Magnetic moments of VRh2O6 (P42/mnm)

The starting structure is that of Rh2MoO6 (P42/mnm), with Mo replaced by V.

Method
VASP relaxed the atoms and the lattice in PBE+U, with PBE PAW potentials (O, V_pv, Rh_pv), a 520 eV cutoff, Gaussian smearing of 0.05 eV, U = 3.25 eV on V d and 5×5×3 k-points along the computed cell's own vectors. r2SCAN was run once at that geometry, with no U, from the same starting spins. The spins are collinear and spin–orbit coupling is left out, so no moment has an orbital part. An atom's moment is the part within a sphere round it, so the atoms' moments needn't add up to the cell's. In a test, such moments on V to Ni lay typically 0.2 to 0.4 μB from measured ordered moments. In a test, a search of spin orders like the one below ended with antiparallel spins for three in four known antiferromagnets, and with parallel ones for seven in eight ferromagnets.

Computing times, on virtual CPUs of a shared Intel Xeon server
Method | k-points | Work | Runs | Total CPU time
PBE+U (VASP) | 5×5×3 | 1 cell of 18 atoms, relaxed | 20 | 8 h
r2SCAN (VASP) | 5×5×3 | 1 cell of 18 atoms, fixed geometry | 1 | 1.7 h
A total includes any relaxation, mostly from another method's geometry, and further runs for band edges, spin states, other properties or references, whose cells and meshes can differ.

In a metal, r2SCAN tends to overstate moments. The PBE+U formation energy is against the pure elements, each relaxed by the same method but with no U on V. It includes the fitted corrections of Wang et al. (2021) that the Materials Project uses: −0.687 eV for each O and −1.700 eV for each V. In a test on known compounds, such values lay typically 0.05 eV per atom from measured enthalpies, and over 0.18 in one case of ten. It doesn't show whether the crystal is stable against other compounds.

Structure
The crystal is tetragonal (P42/mnm). Its 18-atom cell in POSCAR format:
VRh2O6
1.0
4.5326 0 0
0 4.5326 0
0 0 9.2371
O V Rh
12 2 4
Direct
0.6944 0.6918 0.6631
0.3059 0.3034 0.6631
0.6944 0.6918 0.335
0.1944 0.8034 0.1631
0.8059 0.1918 0.1631
0.8059 0.1918 0.835
0.302 0.2994 0.999
0.1983 0.7994 0.499
0.802 0.1958 0.499
0.6983 0.6958 0.999
0.3059 0.3034 0.335
0.1944 0.8034 0.835
0.0001 0.9976 0.999
0.5001 0.4976 0.499
0.5001 0.4976 0.8309
0.0001 0.9976 0.3309
0.5001 0.4976 0.1672
0.0001 0.9976 0.6672

Spin moments in μB, in the same order of atoms:
PBE+U: 0.03 0.03 0.03 −0.03 −0.03 −0.03 −0.04 0.04 0.04 −0.04 0.03 −0.03 1.10 −1.10 −0.02 0.02 −0.02 0.02
r2SCAN: −0.06 −0.06 −0.06 0.06 0.06 0.06 0.06 −0.06 −0.06 0.06 −0.06 0.06 −0.84 0.84 0.10 −0.10 0.10 −0.10

Results
Property | Method and value
Net spin moment of the 18-atom cell | PBE+U gives 0.00 μB, r2SCAN gives 0.01 μB
Formation energy | PBE+U gives −1.683 eV/atom
Volume | PBE+U gives 10.54 Å³ per atom

In PBE+U the state given has antiparallel spins that cancel, and no gap or one of under 0.1 eV. Its spins started with sizes of 3 μB on V. The crystal was first relaxed from a start with parallel spins, and one other pattern of signs was then tried at that geometry. That lay 5 meV per atom of V below the first state, so it was relaxed in its turn and was taken further. The first had no atom with a moment of 0.1 μB or more, with a net moment of 0.00 μB for this cell. So small a difference leaves the true order open. While the symmetry was kept, the lowest of these states had partly filled d levels and no gap. So it was relaxed again with no symmetry, which lets the d orbitals fill otherwise. That lowered it by 29 meV per atom, and gave the structure and values here. The orders weren't compared again. Any distortions of under 0.02 Å were then averaged out.